Relaxed structures: Ti2Pd3

In Ti2Pd3, every Pd atom was replaced by Cu, Ag or Au. Each began in the structure of Ti2Pd3, and the atoms and the lattice relaxed within its symmetry.

Ti2Pd3 (C2/m), relaxed in SG4 (VASP):
{"group": "C2/m", "cell": {"a": 8.699, "b": 3.817, "c": 6.127, "beta": 132.87}, "sites": [["Pd", "2a", 0, 0, 0], ["Pd", "4i", 0.198, 0, 0.6093], ["Ti", "4i", 0.0787, 0.5, 0.7917]]}

Ti2Pd3 (C2/m), relaxed in LDA (SIESTA):
{"group": "C2/m", "cell": {"a": 8.624, "b": 3.786, "c": 6.058, "beta": 132.94}, "sites": [["Pd", "2a", 0, 0, 0], ["Pd", "4i", 0.1983, 0, 0.6101], ["Ti", "4i", 0.0782, 0.5, 0.7913]]}

Ti2Cu3 (C2/m), relaxed in SG4 (VASP):
{"group": "C2/m", "cell": {"a": 8.864, "b": 2.928, "c": 6.458, "beta": 126.5}, "sites": [["Cu", "2a", 0, 0, 0], ["Cu", "4i", 0.1007, 0.5, 0.3837], ["Ti", "4i", 0.1948, 0, 0.7874]]}

Ti2Au3 (C2/m), spin-polarized, relaxed in PBEsol (our DFT code):
{"group": "C2/m", "cell": {"a": 8.987, "b": 3.979, "c": 6.39, "beta": 134.13}, "sites": [["Au", "2a", 0, 0, 0], ["Au", "4i", 0.2007, 0, 0.6116], ["Ti", "4i", 0.0912, 0.5, 0.7967]]}

Ti2Au3 (C2/m), spin-polarized, relaxed in HSE06 (our DFT code) (doubtful):
{"group": "C2/m", "cell": {"a": 9.141, "b": 4.062, "c": 6.443, "beta": 134.7}, "sites": [["Au", "2a", 0, 0, 0], ["Au", "4i", 0.0897, 0.5, 0.7891], ["Ti", "4i", 0.2042, 0, 0.6103]]}

Ti2Au3 (C2/m), spin-polarized, relaxed in LDA (SIESTA) (doubtful):
{"group": "C2/m", "cell": {"a": 8.954, "b": 3.861, "c": 6.391, "beta": 133.49}, "sites": [["Au", "2a", 0, 0, 0], ["Au", "4i", 0.2005, 0, 0.6111], ["Ti", "4i", 0.0943, 0.5, 0.8012]]}
